Relaxed structures: MnAlGe

In MnAlGe, one Al atom in 8 was replaced by Mg or Pd. All runs used one cell of 24 atoms, in which the atoms and the lattice relaxed.

Mg substituting for Al in MnAlGe (P4/nmm), 1 in 8, spin-polarized, relaxed in PBEsol:
{"group": "I4mm", "cell": {"a": 7.682, "c": 11.812}, "sites": [["Al", "2a", 0, 0, 0.6019], ["Al", "4b", 0, 0.5, 0.1025], ["Al", "8c", 0.2477, 0.2477, 0.8993], ["Ge", "2a", 0, 0, 0.3874], ["Ge", "2a", 0, 0, 0.8759], ["Ge", "4b", 0, 0.5, 0.3888], ["Ge", "8c", 0.2492, 0.2492, 0.1149], ["Mg", "2a", 0, 0, 0.0909], ["Mn", "8d", 0, 0.2518, 0.2529], ["Mn", "8d", 0, 0.2536, 0.7482]]}

Mg substituting for Al in MnAlGe (P4/nmm), 1 in 8, spin-polarized, relaxed in r2SCAN:
{"group": "I4mm", "cell": {"a": 7.7, "c": 12.083}, "sites": [["Al", "2a", 0, 0, 0.5981], ["Al", "4b", 0, 0.5, 0.1005], ["Al", "8c", 0.2474, 0.2474, 0.9016], ["Ge", "2a", 0, 0, 0.3895], ["Ge", "2a", 0, 0, 0.8814], ["Ge", "4b", 0, 0.5, 0.3921], ["Ge", "8c", 0.25, 0.25, 0.6112], ["Mg", "2a", 0, 0, 0.0907], ["Mn", "8d", 0, 0.2515, 0.7485], ["Mn", "8d", 0, 0.253, 0.2525]]}

Pd substituting for Al in MnAlGe (P4/nmm), 1 in 8, spin-polarized, relaxed in PBEsol:
{"group": "I4mm", "cell": {"a": 7.627, "c": 11.833}, "sites": [["Al", "2a", 0, 0, 0.6014], ["Al", "4b", 0, 0.5, 0.1028], ["Al", "8c", 0.2482, 0.2482, 0.8996], ["Ge", "2a", 0, 0, 0.3884], ["Ge", "2a", 0, 0, 0.8808], ["Ge", "4b", 0, 0.5, 0.3886], ["Ge", "8c", 0.2426, 0.2426, 0.1127], ["Mn", "8d", 0, 0.2504, 0.2539], ["Mn", "8d", 0, 0.251, 0.7482], ["Pd", "2a", 0, 0, 0.0889]]}

Pd substituting for Al in MnAlGe (P4/nmm), 1 in 8, spin-polarized, relaxed in r2SCAN (doubtful):
{"group": "I4mm", "cell": {"a": 7.682, "c": 12.066}, "sites": [["Al", "2a", 0, 0, 0.599], ["Al", "4b", 0, 0.5, 0.1003], ["Al", "8c", 0.2487, 0.2487, 0.9013], ["Ge", "2a", 0, 0, 0.3901], ["Ge", "2a", 0, 0, 0.8851], ["Ge", "4b", 0, 0.5, 0.3923], ["Ge", "8c", 0.2437, 0.2437, 0.1088], ["Mn", "8d", 0, 0.2504, 0.7489], ["Mn", "8d", 0, 0.2539, 0.2532], ["Pd", "2a", 0, 0, 0.0922]]}
